Relaxed structures: MgHf4N5

Films of MgHf4N5 were cut with (001), (100) or (110) faces. Each has the bulk's composition, and bare surfaces. Indices refer to the conventional cell of the ordered crystal (I4/m). On the cubic axes of the simpler crystal in which Mg and Hf aren't told apart, (001) is of the type {100}, (100) is of the type {310} and (110) is of the type {210}. The in-plane lattice was held at the bulk's, and all atoms relaxed.

The (001) surface of MgHf4N5 (I4/m), 8.9 Å film, relaxed in r2SCAN:
40
Lattice="7.1119 0 0 0 7.1119 0 0 0 19.6961" pbc="T T F"
N 0 0 6.443
N 4.26 1.403 6.471
N 1.403 2.852 6.471
Mg 3.556 3.556 6.507
N 5.709 4.26 6.471
N 2.852 5.709 6.471
Hf 2.138 0.747 6.602
Hf 6.365 2.138 6.602
Hf 0.747 4.974 6.602
Hf 4.974 6.365 6.602
Mg 0 0 8.723
N 2.1 0.685 8.662
N 6.427 2.1 8.662
N 0.685 5.012 8.662
N 5.012 6.427 8.662
Hf 4.273 1.46 8.787
Hf 1.46 2.839 8.787
N 3.556 3.556 8.75
Hf 5.652 4.273 8.787
Hf 2.839 5.652 8.787
N 0 0 10.946
Hf 2.096 0.717 10.909
Hf 6.395 2.096 10.909
Hf 0.717 5.016 10.909
Hf 5.016 6.395 10.909
N 4.24 1.456 11.034
N 1.456 2.871 11.034
Mg 3.556 3.556 10.973
N 5.656 4.24 11.034
N 2.871 5.656 11.034
Hf 4.303 1.418 13.094
Hf 1.418 2.809 13.094
Hf 5.694 4.303 13.094
Hf 2.809 5.694 13.094
Mg 0 0 13.189
N 2.153 0.704 13.225
N 6.408 2.153 13.225
N 0.704 4.959 13.225
N 4.959 6.408 13.225
N 3.556 3.556 13.253

The (001) surface of MgHf4N5 (I4/m), 8.9 Å film, relaxed in PBEsol:
40
Lattice="7.079 0 0 0 7.079 0 0 0 19.6961" pbc="T T F"
N 0 0 6.451
N 4.241 1.395 6.482
N 1.395 2.838 6.482
Mg 3.54 3.54 6.515
N 5.684 4.241 6.482
N 2.838 5.684 6.482
Hf 2.127 0.738 6.618
Hf 6.341 2.127 6.618
Hf 0.738 4.952 6.618
Hf 4.952 6.341 6.618
Mg 0 0 8.729
N 2.093 0.684 8.677
N 6.395 2.093 8.677
N 0.684 4.986 8.677
N 4.986 6.395 8.677
Hf 4.251 1.452 8.786
Hf 1.452 2.828 8.786
N 3.54 3.54 8.753
Hf 5.627 4.251 8.786
Hf 2.828 5.627 8.786
N 0 0 10.943
Hf 2.087 0.712 10.91
Hf 6.367 2.087 10.91
Hf 0.712 4.992 10.91
Hf 4.992 6.367 10.91
N 4.224 1.446 11.019
N 1.446 2.855 11.019
Mg 3.54 3.54 10.967
N 5.633 4.224 11.019
N 2.855 5.633 11.019
Hf 4.277 1.412 13.078
Hf 1.412 2.802 13.078
Hf 5.667 4.277 13.078
Hf 2.802 5.667 13.078
Mg 0 0 13.181
N 2.145 0.702 13.214
N 6.377 2.145 13.214
N 3.54 3.54 13.245
N 0.702 4.934 13.214
N 4.934 6.377 13.214

The (100) surface of MgHf4N5 (I4/m), 10.6 Å film, relaxed in r2SCAN:
30
Lattice="7.1119 0 0 0 4.4829 0 0 0 22.9391" pbc="T T F"
N 6.596 0 6.5
Hf 6.614 2.241 6.606
N 1.455 2.241 7.207
Hf 1.474 0 7.343
N 3.53 0 7.975
Mg 3.479 2.241 7.967
Hf 5.604 0 8.523
N 5.647 2.241 8.472
N 0.707 0 9.348
Hf 0.737 2.241 9.414
Hf 2.823 0 10.106
N 2.851 2.241 10.062
N 5.016 0 10.713
Hf 4.989 2.241 10.72
Mg 0 0 11.47
N 0 2.241 11.47
N 2.096 0 12.226
Hf 2.122 2.241 12.219
Hf 4.289 0 12.833
N 4.261 2.241 12.877
Hf 6.375 2.241 13.525
N 6.405 0 13.591
Hf 1.508 0 14.416
N 1.465 2.241 14.467
N 3.582 0 14.964
Mg 3.632 2.241 14.972
Hf 5.638 0 15.596
N 5.657 2.241 15.732
Hf 0.498 2.241 16.333
N 0.516 0 16.439

The (100) surface of MgHf4N5 (I4/m), 10.6 Å film, relaxed in PBEsol:
30
Lattice="7.079 0 0 0 4.4641 0 0 0 22.9391" pbc="T T F"
N 6.553 0 6.506
Hf 6.579 2.232 6.635
N 1.448 2.232 7.226
Hf 1.458 0 7.371
N 3.515 0 7.976
Mg 3.467 2.232 7.982
Hf 5.583 0 8.544
N 5.633 2.232 8.5
N 0.7 0 9.361
Hf 0.735 2.232 9.421
Hf 2.813 0 10.111
N 2.838 2.232 10.071
N 4.991 0 10.719
Hf 4.965 2.232 10.723
Mg 0 0 11.47
N 0 2.232 11.47
N 2.088 0 12.22
Hf 2.114 2.232 12.216
Hf 4.266 0 12.828
N 4.241 2.232 12.868
Hf 6.344 2.232 13.518
N 6.379 0 13.578
Hf 1.496 0 14.395
N 1.446 2.232 14.439
N 3.564 0 14.963
Mg 3.612 2.232 14.957
Hf 5.621 0 15.568
N 5.631 2.232 15.713
Hf 0.5 2.232 16.304
N 0.526 0 16.433

The (110) surface of MgHf4N5 (I4/m), 10.0 Å film, relaxed in r2SCAN:
20
Lattice="4.4829 0 0 -2.2414 5.0289 0 0 0 22.0366" pbc="T T F"
N 2.241 1.081 6.519
Hf 0 0.966 6.612
N 0 2.84 7.495
Hf 2.241 2.889 7.547
Mg 0 4.924 8.371
N 2.241 5.023 8.474
Hf 0 2.008 9.541
N 2.241 2.001 9.503
N 0 4.036 10.447
Hf 2.241 4.056 10.52
Hf 2.241 0.973 11.516
N 0 0.993 11.59
Hf 0 3.02 12.496
N 2.241 3.028 12.534
N 2.241 0.005 13.563
Mg 0 0.105 13.666
Hf 2.241 2.14 14.489
N 0 2.189 14.542
Hf 0 4.063 15.424
N 2.241 3.948 15.518

The (110) surface of MgHf4N5 (I4/m), 10.0 Å film, relaxed in PBEsol:
20
Lattice="4.4641 0 0 -2.232 5.0056 0 0 0 22.0366" pbc="T T F"
N 2.232 1.082 6.517
Hf 0 1.008 6.654
N 0 2.865 7.501
Hf 2.232 2.872 7.606
Mg 0 4.907 8.39
N 2.232 5.003 8.47
N 2.232 1.981 9.515
Hf 0 2.006 9.559
N 0 4.022 10.449
Hf 2.232 4.036 10.541
Hf 2.232 0.969 11.495
N 0 0.983 11.587
Hf 0 2.999 12.478
N 2.232 3.025 12.522
N 2.232 0.003 13.566
Mg 0 0.099 13.647
Hf 2.232 2.133 14.43
N 0 2.141 14.535
Hf 0 3.998 15.383
N 2.232 3.924 15.519
